Crystal record: In4SnC2Se (P-6m2)

This crystal was built from Sc4SnC2Se (P-6m2) by replacing Sc by In.

VASP relaxed the cell in r2SCAN, with PBE PAW potentials (C, Se, In_d, Sn_d), a 520 eV cutoff, Gaussian smearing of 0.1 eV. That geometry also served for the hybrid HSE06 (VASP) and RPA@r2SCAN (VASP). A copy was also relaxed with PBEsol (Quantum ESPRESSO).

Computing times, on virtual CPUs of a shared Intel Xeon server
Method | k-points | One run
r2SCAN (VASP) | 13×13×3 | not given
r2SCAN (GPAW) | 13×13×3 | 84 s on 8 CPUs
PBEsol (Quantum ESPRESSO) | 13×13×3 | not given
rSCAN (GPAW) | 13×13×3 | 2.7 min on 4 CPUs
MN15-L (VASP) | 13×13×3 | not given
HSE06 (VASP) | 14×14×4 | not given
RPA@r2SCAN (VASP) | n/a | not given
One run is the wall time to compute the 8-atom cell from scratch, at fixed geometry with those k-points, plus any analysis of its bands, orbitals and charges, which differs between methods. HSE06 (VASP) takes its exact exchange from every second k-point along each axis. The RPA's time for a cell covers about twenty starts of its program, on the primitive cell and several k-meshes, which count as one run.

The formation energy's elemental references include diamond-cubic C. The RPA's numerical error is about 5 meV per atom in a crystal with a clear gap and 15 in one without, or at times three times that, so it doesn't resolve smaller differences. HSE06 tends to make a metal's bands too wide and its moments too large, so a GGA is often nearer to measurement. The density of states is a broadened average over interpolated bands, and can be 20% or more from the value at the Fermi level itself.

{"space_group": "P-6m2 (No. 187)", "abc_angstrom": [3.585, 3.585, 13.741], "angles": [90, 90, 120], "sites": [["C", "2h", 0.3333, 0.6667, 0.2685], ["In", "2i", 0.6667, 0.3333, 0.3581], ["In", "2g", 0, 0, 0.181], ["Se", "1b", 0, 0, 0.5], ["Sn", "1e", 0.6667, 0.3333, 0]]}

Property | Method and value
Formation energy (eV/atom) | r2SCAN gives 0.483, PBEsol gives 0.549, RPA@r2SCAN gives 0.468
Volume per atom (Å³) | r2SCAN gives 19.12, PBEsol gives 18.75
Density of states at E_F (states/eV per atom) | r2SCAN gives 0.19, HSE06 gives 0.12, PBEsol gives 0.26

It has no band gap in r2SCAN. It has none in HSE06 either.

At 0 K, the machine-learned potential PET-OMat-S finds no imaginary vibration in a supercell of 32 atoms. In r2SCAN it is unstable against its elements.